Relaxed structures from a DFT study of interstitial Ar in ZrSiO4 (I41/amd)

They can include metastable forms and reference structures, such as a clean host or a free molecule. Learned potentials proposed many of the starting structures, and made any amorphous part.

A periodic cell (168 O, 42 Si and 42 Zr atoms), relaxed in r2SCAN:
252
Lattice="-13.2452 0 5.988 -6.6226 -13.2452 0 3.3113 3.3113 14.9701" pbc="T T T"
O -4.531 -8.278 0.324
Si -3.311 -4.967 0.748
O -6.623 -12.809 1.173
O -6.622 -10.369 1.173
O -9.934 -12.809 1.821
O -3.311 -6.187 1.821
O -3.311 -3.747 1.821
Si -6.623 -11.589 2.245
Si -6.622 -4.967 2.245
Zr -3.311 -1.655 2.245
O -7.842 -8.278 2.67
O -5.403 -8.278 2.67
O -5.403 -1.656 2.67
O -1.219 -1.655 2.67
O -12.026 -11.589 3.318
O -7.842 -11.589 3.318
O -7.842 -4.967 3.318
O -5.403 -4.967 3.318
Zr -9.934 -11.589 3.742
Si -6.623 -8.278 3.742
Zr -9.934 -4.967 3.743
Zr -3.311 -4.967 3.742
Si -6.622 -1.656 3.742
O -9.933 -9.498 4.167
O -9.934 -7.058 4.167
O -3.311 -7.059 4.167
O -9.933 -2.876 4.167
O -3.311 -2.875 4.167
O -3.311 -0.435 4.167
O -13.246 -9.498 4.815
O -6.623 -9.498 4.815
O -13.246 -7.059 4.815
O -6.623 -7.059 4.815
O -6.623 -2.876 4.815
O -6.623 -0.436 4.815
O 0 -0.436 4.815
Zr -13.245 -11.589 5.24
Zr -6.622 -11.59 5.24
Si -9.934 -8.278 5.24
Zr -13.245 -4.967 5.24
Zr -6.622 -4.967 5.24
Si -9.934 -1.656 5.24
Si -3.311 -1.655 5.239
O -17.776 -11.589 5.664
O -15.337 -11.59 5.664
O -11.154 -11.589 5.664
O -8.714 -11.589 5.664
O -11.153 -4.967 5.664
O -8.714 -4.967 5.664
O -4.531 -4.967 5.664
O -2.092 -4.967 5.664
O -15.337 -8.278 6.312
O -11.154 -8.278 6.312
O -8.714 -8.278 6.312
O -4.531 -8.279 6.312
O -11.153 -1.656 6.312
O -8.714 -1.656 6.312
O -4.531 -1.656 6.311
O -2.092 -1.655 6.311
Si -16.556 -11.589 6.737
Si -9.934 -11.589 6.736
Zr -13.246 -8.278 6.737
Zr -6.623 -8.278 6.736
Si -9.934 -4.967 6.737
Si -3.311 -4.967 6.736
Zr -13.245 -1.656 6.736
Zr -6.623 -1.656 6.736
O -13.245 -10.369 7.161
O -6.623 -10.37 7.161
O -13.246 -6.187 7.161
O -6.623 -6.187 7.161
O -13.245 -3.748 7.161
O -6.623 -3.748 7.161
O -6.623 0.436 7.161
O 0 0.436 7.161
O -16.556 -10.37 7.809
O -9.934 -10.37 7.809
O -9.934 -6.187 7.809
O -3.311 -6.187 7.809
O -9.934 -3.748 7.809
O -3.311 -3.748 7.809
O -9.934 0.436 7.809
O -3.312 0.436 7.808
Si -13.245 -11.589 8.233
Zr -16.556 -8.278 8.234
Zr -9.934 -8.279 8.234
Zr -3.311 -8.279 8.234
Si -13.245 -4.967 8.234
Si -6.623 -4.967 8.233
Zr -9.934 -1.655 8.234
Zr -3.311 -1.655 8.233
Si 0 1.656 8.233
O -14.465 -8.278 8.659
O -12.026 -8.278 8.658
O -7.842 -8.278 8.658
O -5.403 -8.278 8.658
O -12.026 -1.655 8.658
O -7.842 -1.655 8.658
O -5.403 -1.655 8.658
O -1.22 -1.655 8.658
O -18.648 -11.589 9.306
O -14.465 -11.589 9.306
O -12.026 -11.589 9.306
O -14.465 -4.967 9.306
O -12.026 -4.967 9.307
O -7.842 -4.967 9.306
O -5.403 -4.967 9.306
O -1.22 1.655 9.306
O 1.219 1.656 9.306
Zr -16.556 -11.589 9.73
Si -13.245 -8.278 9.731
Si -6.623 -8.279 9.731
Zr -9.934 -4.967 9.731
Zr -3.312 -4.967 9.73
Si -13.245 -1.655 9.73
Si -6.622 -1.655 9.73
Si 0 -1.655 9.73
Zr -3.312 1.656 9.73
O -16.557 -9.498 10.155
O -9.934 -9.498 10.155
O -9.934 -7.059 10.155
O -3.311 -7.059 10.155
O -9.934 -2.875 10.155
O -3.312 -2.875 10.155
O -9.934 -0.435 10.155
O -3.312 -0.436 10.155
O -13.245 -9.498 10.804
O -6.623 -9.498 10.803
O -13.245 -7.059 10.804
O -6.623 -7.059 10.803
O -13.245 -2.875 10.803
O -6.623 -2.875 10.803
O -6.622 -0.436 10.803
O 0 -0.436 10.803
Si -16.556 -8.278 11.228
Si -9.934 -8.279 11.228
Si -3.311 -8.279 11.228
Zr -13.245 -4.966 11.228
Zr -6.622 -4.967 11.227
Si -9.934 -1.655 11.227
Si -3.312 -1.656 11.227
Zr -6.622 1.656 11.228
Zr 0 1.655 11.228
O -17.776 -11.59 11.652
O -15.337 -11.589 11.652
O -11.153 -4.967 11.652
O -8.714 -4.966 11.652
O -4.531 -4.967 11.651
O -2.092 -4.967 11.652
O -4.531 1.655 11.652
O -2.092 1.655 11.652
O 2.092 1.656 11.652
O -15.337 -8.278 12.3
O -11.153 -8.279 12.301
O -8.714 -8.279 12.3
O -4.531 -8.279 12.3
O -11.153 -1.656 12.3
O -8.714 -1.656 12.3
O -4.531 -1.656 12.3
O -2.092 -1.656 12.3
Zr -13.245 -8.278 12.725
Zr -6.623 -8.279 12.725
Si -9.934 -4.967 12.725
Si -3.312 -4.967 12.724
Zr -13.245 -1.655 12.724
Zr -6.623 -1.655 12.724
Zr 0 -1.656 12.724
Si -9.934 1.655 12.725
Si -3.311 1.655 12.725
O -13.245 -10.37 13.15
O -6.623 -10.37 13.149
O -13.245 -6.186 13.149
O -6.623 -6.186 13.149
O -13.245 -3.747 13.149
O -6.622 -3.747 13.149
O -6.623 0.436 13.149
O 0 0.436 13.149
O -16.557 -10.37 13.797
O -9.934 -10.37 13.797
O -9.934 -6.186 13.797
O -3.311 -6.186 13.797
O -9.934 -3.747 13.797
O -3.311 -3.747 13.797
O -9.933 0.436 13.797
O -3.311 0.435 13.797
Zr -9.934 -8.278 14.222
Zr -3.311 -8.278 14.222
Si -13.245 -4.967 14.222
Si -6.623 -4.966 14.221
Zr -9.934 -1.655 14.222
Zr -3.311 -1.656 14.222
Si -6.622 1.655 14.222
Si 0 1.656 14.222
O -14.465 -8.278 14.647
O -12.025 -8.278 14.647
O -7.842 -8.278 14.646
O -5.403 -8.278 14.646
O -12.026 -1.655 14.646
O -7.842 -1.656 14.646
O -5.403 -1.656 14.646
O -1.219 -1.656 14.646
O -14.465 -4.967 15.294
O -12.026 -4.967 15.294
O -7.842 -4.967 15.294
O -5.403 -4.967 15.294
O -7.842 1.655 15.294
O -5.403 1.655 15.295
O -1.22 1.656 15.294
O 1.22 1.655 15.294
Si -13.245 -8.279 15.719
Si -6.623 -8.278 15.719
Zr -9.934 -4.967 15.719
Zr -3.312 -4.967 15.718
Si -6.622 -1.656 15.719
Zr -9.934 1.656 15.719
Zr -3.311 1.655 15.718
O -16.556 -9.498 16.143
O -9.934 -9.498 16.143
O -9.934 -7.058 16.143
O -9.934 -2.875 16.143
O -3.311 -2.875 16.143
O -9.934 -0.436 16.144
O -3.311 -0.436 16.143
O -13.245 -9.499 16.791
O -13.245 -7.059 16.791
O -6.623 -7.058 16.791
O -13.246 -2.875 16.791
O -6.622 -2.875 16.791
O -6.623 -0.436 16.791
Si -9.934 -8.278 17.216
Zr -13.245 -4.967 17.216
Zr -6.623 -4.967 17.215
Si -9.934 -1.656 17.216
Zr -6.622 1.655 17.216
O -11.154 -4.967 17.64
O -8.715 -4.967 17.64
O -8.714 1.655 17.64
O -4.53 1.655 17.64
O -15.337 -8.279 18.289
O -11.154 -8.278 18.288
O -11.153 -1.656 18.288
O -8.714 -1.656 18.288
Zr -13.246 -8.279 18.713
Si -9.934 -4.967 18.713
Si -9.934 1.655 18.713
O -13.246 -6.187 19.137
O -13.246 -3.747 19.137
O -6.622 2.875 19.137
O -9.934 0.436 19.785
O -9.934 2.875 19.785
Si -13.245 -4.967 20.21
O -12.025 -1.656 20.634

A periodic cell (1 Ar, 168 O, 42 Si and 42 Zr atoms), relaxed in r2SCAN:
253
Lattice="-13.2452 0 5.988 -6.6226 -13.2452 0 3.3113 3.3113 14.9701" pbc="T T T"
O -4.54 -8.283 0.312
Si -3.312 -4.989 0.754
O -6.561 -12.806 1.118
O -6.629 -10.368 1.181
O -9.926 -12.855 1.761
O -3.32 -6.201 1.827
O -3.312 -3.766 1.825
Si -6.607 -11.616 2.217
Zr -3.295 -1.697 2.236
Si -6.655 -4.962 2.261
O -7.902 -8.281 2.679
O -5.444 -8.237 2.656
O -5.4 -1.664 2.664
O -1.21 -1.636 2.662
O -7.847 -11.717 3.252
O -12.009 -11.613 3.275
O -5.431 -4.994 3.329
O -7.884 -4.93 3.333
Zr -9.98 -11.635 3.569
Si -6.657 -8.271 3.733
Zr -3.318 -4.995 3.733
Zr -9.918 -4.495 3.797
Si -6.608 -1.634 3.76
O -10.04 -9.495 4.022
O -3.334 -7.063 4.172
O -3.289 -2.886 4.165
O -9.768 -2.598 4.218
O -3.359 -0.433 4.173
Ar -10.05 -6.966 4.521
O -13.328 -9.526 4.832
O -6.563 -9.5 4.785
O -13.146 -7.079 4.822
O -6.731 -7.069 4.827
O -6.611 -2.885 4.804
O 0.026 -0.448 4.816
O -6.546 -0.447 4.865
Zr -6.523 -11.61 5.223
Zr -13.242 -4.958 5.245
Zr -6.623 -4.959 5.246
Si -3.314 -1.67 5.243
O -8.684 -10.916 5.282
Si -9.79 -1.192 5.257
O -15.606 -12.841 5.435
Zr -13.641 -11.63 5.375
O -17.675 -11.503 5.646
O -11.018 -11.18 5.685
Si -10.005 -9.502 5.654
O -4.539 -4.985 5.659
O -2.098 -4.974 5.651
O -8.713 -4.852 5.682
O -11.147 -4.771 5.671
O -8.74 -12.165 6.128
O -8.788 -8.602 6.34
O -15.342 -8.264 6.311
O -4.564 -8.286 6.306
O -4.52 -1.708 6.326
O -2.095 -1.633 6.324
O -11.062 -1.439 6.306
O -11.179 -8.625 6.394
O -8.675 -1.788 6.383
Si -16.259 -11.58 6.598
Zr -13.26 -8.299 6.747
Zr -6.667 -8.316 6.725
Si -3.316 -4.998 6.724
Zr -13.171 -1.638 6.701
Si -9.936 -4.892 6.755
Zr -6.628 -1.696 6.761
Si -10.134 -11.751 6.941
O -6.663 -10.422 7.135
O -13.197 -6.182 7.146
O -13.241 -10.365 7.223
O -6.661 -6.22 7.156
O -6.594 -3.78 7.158
O -13.245 -3.74 7.166
O -6.623 0.446 7.206
O 0.153 0.388 7.191
O -9.954 -6.198 7.728
O -16.567 -10.374 7.808
O -3.321 -6.214 7.792
O -3.31 -3.787 7.81
O -9.823 0.494 7.832
O -9.886 -10.453 7.859
O -9.951 -3.74 7.881
O -3.666 0.308 7.952
Zr -16.58 -8.33 8.229
Zr -3.328 -8.299 8.211
Zr -9.951 -8.248 8.25
Si -13.237 -4.966 8.231
Si -6.628 -4.999 8.229
Zr -9.901 -1.598 8.218
Si -0.005 1.616 8.233
Si -13.251 -11.576 8.288
Zr -3.323 -1.752 8.273
O -7.863 -8.277 8.644
O -5.423 -8.337 8.641
O -12.013 -1.662 8.639
O -14.473 -8.275 8.656
O -12.031 -8.248 8.683
O -7.827 -1.669 8.696
O -5.4 -1.723 8.684
O -1.227 -1.639 8.666
O -18.656 -11.608 9.302
O -14.465 -4.979 9.295
O -12.026 -4.972 9.315
O -7.849 -4.98 9.301
O -5.408 -4.997 9.302
O -1.253 1.56 9.274
O 1.193 1.701 9.326
O -14.45 -11.571 9.363
O -12.029 -11.56 9.365
Zr -16.548 -11.58 9.665
Si -13.265 -8.269 9.736
Si -6.639 -8.299 9.714
Zr -3.316 -5.001 9.727
Zr -9.939 -4.929 9.748
Si -13.232 -1.656 9.714
Si 0.002 -1.664 9.731
Si -6.611 -1.674 9.76
Zr -3.319 1.623 9.83
O -16.576 -9.502 10.148
O -3.352 -7.073 10.119
O -9.935 -7.049 10.141
O -9.928 -9.496 10.16
O -9.919 -2.876 10.19
O -3.317 -2.907 10.181
O -3.29 -0.466 10.209
O -9.933 -0.426 10.161
O -13.25 -9.485 10.811
O -6.68 -9.516 10.79
O -6.622 -7.075 10.775
O -13.273 -7.049 10.808
O -13.247 -2.874 10.792
O -6.615 -2.891 10.833
O -6.596 -0.446 10.825
O 0.028 -0.445 10.803
Si -16.587 -8.288 11.223
Si -9.938 -8.266 11.224
Si -3.342 -8.283 11.201
Zr -13.255 -4.961 11.227
Zr -6.626 -4.984 11.214
Si -9.921 -1.642 11.235
Zr 0.012 1.638 11.239
Si -3.306 -1.69 11.263
Zr -6.632 1.657 11.251
O -17.757 -11.572 11.633
O -2.107 -4.975 11.648
O -15.316 -11.604 11.673
O -11.16 -4.963 11.661
O -8.715 -4.976 11.656
O -4.539 -4.983 11.655
O -2.086 1.642 11.674
O 2.075 1.648 11.661
O -4.517 1.659 11.689
O -15.362 -8.296 12.289
O -11.162 -8.272 12.288
O -8.721 -8.259 12.294
O -4.555 -8.302 12.26
O -11.14 -1.669 12.31
O -4.527 -1.678 12.334
O -2.084 -1.684 12.328
O -8.704 -1.637 12.318
Zr -13.262 -8.264 12.707
Zr -6.615 -8.305 12.696
Si -9.935 -4.966 12.729
Si -3.32 -4.973 12.728
Zr -13.227 -1.666 12.727
Zr 0.009 -1.669 12.729
Si -9.924 1.649 12.718
Zr -6.621 -1.657 12.753
Si -3.296 1.651 12.761
O -6.623 -10.392 13.144
O -13.251 -6.174 13.139
O -6.629 -6.208 13.115
O -13.264 -3.742 13.145
O -13.223 -10.356 13.151
O -6.636 -3.757 13.151
O -6.6 0.44 13.159
O 0.016 0.416 13.157
O -16.57 -10.378 13.789
O -9.911 -10.364 13.813
O -9.941 -6.186 13.802
O -3.323 -6.188 13.802
O -3.321 -3.753 13.804
O -9.924 -3.75 13.806
O -9.959 0.431 13.794
O -3.302 0.431 13.823
Zr -9.937 -8.269 14.22
Zr -3.22 -8.276 14.213
Si -13.255 -4.96 14.218
Si -6.629 -4.995 14.185
Zr -9.932 -1.664 14.23
Zr -3.321 -1.66 14.248
Si 0.024 1.64 14.227
Si -6.608 1.667 14.218
O -7.837 -8.311 14.609
O -5.367 -8.315 14.596
O -14.476 -8.243 14.608
O -12.027 -8.217 14.607
O -12.021 -1.718 14.657
O -7.84 -1.654 14.68
O -5.413 -1.663 14.678
O -1.22 -1.661 14.655
O -14.476 -4.966 15.288
O -12.034 -4.953 15.292
O -7.849 -5.021 15.265
O -5.412 -5.009 15.262
O -1.202 1.637 15.296
O 1.252 1.649 15.286
O -7.848 1.673 15.262
O -5.386 1.675 15.284
Si -6.593 -8.341 15.638
Si -13.25 -8.217 15.666
Zr -9.957 -4.97 15.724
Zr -3.306 -4.97 15.715
Zr -9.952 1.634 15.7
Zr -3.302 1.668 15.746
Si -6.625 -1.691 15.765
O -16.537 -9.516 16.135
O -9.971 -9.482 16.142
O -9.982 -0.461 16.124
O -9.96 -7.058 16.156
O -9.887 -2.89 16.168
O -3.351 -2.871 16.156
O -3.328 -0.427 16.167
O -13.223 -9.456 16.695
O -6.599 -7.112 16.703
O -13.262 -7.022 16.758
O -13.265 -2.874 16.802
O -6.629 -2.92 16.817
O -6.615 -0.399 16.789
Zr -6.645 -5.038 17.084
Si -9.956 -8.278 17.244
Zr -13.251 -4.958 17.229
Si -9.905 -1.656 17.224
Zr -6.659 1.75 17.16
O -8.766 1.511 17.55
O -8.707 -4.989 17.635
O -11.144 -4.946 17.646
O -4.531 1.742 17.663
O -11.199 -8.274 18.314
O -15.373 -8.2 18.257
O -11.119 -1.68 18.307
O -8.674 -1.58 18.293
Zr -13.311 -8.297 18.666
Si -9.927 -5 18.725
Si -9.919 1.642 18.688
O -7.1 2.896 18.86
O -13.242 -6.166 19.101
O -13.245 -3.743 19.147
O -9.899 2.881 19.73
O -9.903 0.446 19.792
Si -13.247 -4.981 20.204
O -12.019 -1.668 20.643

A periodic cell (1 Ar, 168 O, 42 Si and 42 Zr atoms, charge +2), relaxed in r2SCAN:
253
Lattice="-13.2452 0 5.988 -6.6226 -13.2452 0 3.3113 3.3113 14.9701" pbc="T T T"
O -4.53 -8.31 0.294
Si -3.308 -4.948 0.747
O -6.637 -12.808 1.187
O -6.646 -10.375 1.185
O -9.956 -12.808 1.823
O -3.316 -6.18 1.798
O -3.308 -3.736 1.826
Si -6.625 -4.974 2.243
Si -6.633 -11.588 2.266
Zr -3.289 -1.651 2.259
O -7.855 -8.276 2.661
O -5.414 -8.273 2.652
O -5.382 -1.661 2.674
O -1.208 -1.649 2.676
O -12.049 -11.585 3.316
O -7.854 -11.59 3.328
O -7.855 -4.953 3.304
O -5.41 -4.969 3.317
Zr -9.94 -11.591 3.741
Si -6.632 -8.271 3.729
Zr -3.314 -4.957 3.731
Zr -9.936 -5.018 3.754
Si -6.587 -1.657 3.759
O -3.331 -7.045 4.14
O -9.949 -9.506 4.156
O -9.953 -7.076 4.163
O -9.916 -2.913 4.192
O -3.299 -2.867 4.171
O -3.306 -0.43 4.169
O -13.27 -9.499 4.792
O -6.63 -9.49 4.803
O -13.254 -7.053 4.802
O -6.642 -7.05 4.801
O -6.604 -2.875 4.825
O -6.614 -0.433 4.82
O 0.005 -0.424 4.824
Zr -13.226 -11.584 5.246
Zr -6.626 -11.576 5.246
Si -9.955 -8.295 5.237
Zr -13.238 -4.968 5.233
Zr -6.621 -4.964 5.239
Si -3.301 -1.648 5.243
Si -9.905 -1.723 5.304
O -2.084 -4.956 5.647
O -17.773 -11.555 5.695
O -15.346 -11.601 5.694
O -11.152 -11.585 5.661
O -8.715 -11.579 5.665
O -11.15 -4.981 5.664
O -8.717 -4.985 5.664
O -4.529 -4.946 5.653
O -15.344 -8.29 6.285
O -11.175 -8.289 6.303
O -8.737 -8.283 6.306
O -4.558 -8.25 6.284
O -11.143 -1.688 6.334
O -4.52 -1.645 6.315
O -2.081 -1.64 6.313
O -8.692 -1.712 6.362
Si -9.932 -11.58 6.737
Zr -13.259 -8.268 6.721
Zr -6.662 -8.264 6.715
Si -9.933 -4.978 6.743
Si -3.304 -4.935 6.715
Zr -13.234 -1.675 6.749
Si -16.561 -11.586 6.782
Zr -6.602 -1.659 6.752
O -13.25 -10.363 7.149
O -6.629 -10.35 7.145
O -13.253 -6.181 7.149
O -6.629 -6.182 7.159
O -13.239 -3.748 7.155
O -6.629 -3.745 7.158
O -6.616 0.441 7.154
O 0.004 0.458 7.17
O -16.549 -10.365 7.834
O -9.944 -10.362 7.81
O -9.941 -6.194 7.815
O -3.29 -6.157 7.777
O -9.936 -3.76 7.819
O -3.304 -3.725 7.8
O -9.945 0.427 7.825
O -3.308 0.449 7.812
Si -13.246 -11.582 8.219
Si -6.63 -11.557 8.225
Zr -16.569 -8.267 8.217
Zr -9.962 -8.276 8.236
Zr -3.398 -8.237 8.175
Si -13.246 -4.967 8.229
Si -6.637 -4.96 8.23
Zr -3.305 -1.637 8.232
Zr -9.921 -1.671 8.267
O -14.483 -8.251 8.64
O -12.046 -8.256 8.645
O -5.458 -8.295 8.622
O -7.882 -8.27 8.661
O -7.83 -1.651 8.675
O -5.391 -1.653 8.662
O -12.017 -1.643 8.664
O -1.209 -1.605 8.654
O -18.654 -11.585 9.317
O -14.466 -11.591 9.291
O -12.028 -11.579 9.295
O -14.466 -4.959 9.298
O -12.029 -4.965 9.306
O -7.851 -4.967 9.309
O -5.415 -4.94 9.298
O -1.215 1.702 9.306
O 1.223 1.696 9.299
Zr -16.563 -11.586 9.745
Zr -9.931 -11.581 9.726
Si -13.266 -8.251 9.711
Si -6.655 -8.259 9.715
Zr -9.939 -4.974 9.74
Zr -3.337 -4.939 9.702
Si -6.608 -1.658 9.737
Si -13.233 -1.641 9.735
Si 0.011 -1.527 9.709
O -3.506 -7.028 10.038
O -16.579 -9.49 10.147
O -9.971 -9.497 10.172
O -9.959 -7.059 10.165
O -9.933 -2.879 10.17
O -3.3 -2.86 10.152
O -9.921 -0.436 10.167
O -3.297 -0.425 10.155
O -13.265 -9.477 10.772
O -6.617 -9.463 10.806
O -13.253 -7.042 10.803
O -6.635 -7.045 10.792
O -13.229 -2.862 10.8
O -6.614 -2.881 10.806
O -6.604 -0.443 10.813
O 0.012 -0.334 10.797
Zr -13.243 -11.6 11.165
Si -16.58 -8.26 11.2
Si -9.955 -8.273 11.24
Si -3.345 -8.2 11.16
Zr -6.629 -4.966 11.224
Zr -13.245 -4.945 11.215
Si -9.925 -1.655 11.237
Si -3.3 -1.644 11.228
Zr -0.004 1.718 11.236
O -15.329 -11.568 11.638
O -4.528 -4.978 11.648
O -2.086 -4.951 11.641
O -2.078 1.671 11.643
O 2.113 1.69 11.636
O -17.769 -11.61 11.667
O -11.163 -4.961 11.662
O -8.72 -4.997 11.666
O -4.523 1.61 11.652
O -15.357 -8.256 12.267
O -11.171 -8.259 12.327
O -8.734 -8.28 12.312
O -4.485 -8.196 12.314
O -8.704 -1.659 12.305
O -4.519 -1.659 12.303
O -11.139 -1.635 12.318
O -2.076 -1.643 12.298
Si -16.537 -11.574 12.722
Zr -13.271 -8.272 12.67
Zr -6.638 -8.251 12.713
Si -9.944 -4.983 12.735
Si -3.311 -4.987 12.722
Zr -6.614 -1.698 12.721
Zr -13.24 -1.632 12.714
Si -3.293 1.635 12.715
Zr 0.005 -1.557 12.756
O -13.165 -10.442 13.004
O -6.616 -3.763 13.145
O -13.284 -3.73 13.117
O -6.604 -10.331 13.155
O -13.209 -6.205 13.231
O -6.63 -6.193 13.151
O -6.689 0.37 13.187
O 0.02 0.49 13.152
O -16.591 -10.352 13.791
O -9.902 -10.395 13.794
O -9.998 -6.198 13.823
O -3.288 -6.215 13.794
O -3.306 -3.764 13.793
O -9.907 -3.749 13.794
O -3.273 0.419 13.789
O -9.829 0.482 13.837
Si -6.465 1.625 14.123
Zr -9.984 -8.329 14.233
Si -6.623 -4.976 14.223
Si -13.245 -4.911 14.221
Zr -9.914 -1.653 14.219
Zr -3.306 -1.669 14.219
Si 0.028 1.7 14.232
Zr -3.385 -8.305 14.294
O -12.175 -8.812 14.604
O -14.569 -8.414 14.61
O -7.893 -8.281 14.646
O -5.45 -8.281 14.647
O -7.837 -1.696 14.642
O -5.394 -1.669 14.649
O -12.008 -1.592 14.649
O -1.213 -1.617 14.641
O -7.61 2.243 15.209
O -7.846 -4.969 15.291
O -5.404 -4.978 15.29
O -14.451 -4.915 15.322
O -12.023 -4.747 15.285
O -5.333 1.569 15.271
O -1.193 1.674 15.296
O 1.239 1.67 15.305
Si -13.526 -9.366 15.363
Si -6.676 -8.281 15.72
Zr -3.311 -4.969 15.711
Zr -9.93 -4.938 15.71
Si -6.62 -1.67 15.711
Zr -3.249 1.628 15.718
Zr -9.995 1.702 15.706
O -16.557 -9.46 16.128
O -10.021 -7.085 16.135
O -3.307 -2.881 16.137
O -9.926 -2.843 16.133
O -9.9 -0.394 16.14
O -3.3 -0.443 16.14
O -9.948 -9.523 16.157
Ar -12.804 -6.997 16.38
O -6.673 -0.408 16.741
O -6.652 -7.06 16.787
O -6.614 -2.871 16.8
O -13.253 -2.72 16.811
O -13.281 -9.532 16.942
Si -9.962 -8.299 17.224
Zr -6.627 -4.978 17.21
Zr -13.267 -4.66 17.242
Si -9.924 -1.624 17.209
Zr -6.551 1.581 17.337
O -8.735 -4.973 17.621
O -11.177 -4.913 17.626
O -8.688 1.638 17.599
O -4.503 1.636 17.659
O -15.103 -7.63 17.774
O -11.188 -8.302 18.307
O -8.707 -1.655 18.285
O -11.155 -1.625 18.273
O -15.38 -8.937 18.503
Si -9.951 -4.96 18.7
Si -9.908 1.647 18.698
Zr -13.235 -8.367 18.858
O -13.21 -6.173 19.053
O -13.26 -3.701 19.155
O -6.543 2.814 19.217
O -9.907 0.422 19.762
O -9.957 2.833 19.82
Si -13.245 -4.988 20.177
O -12.023 -1.618 20.628
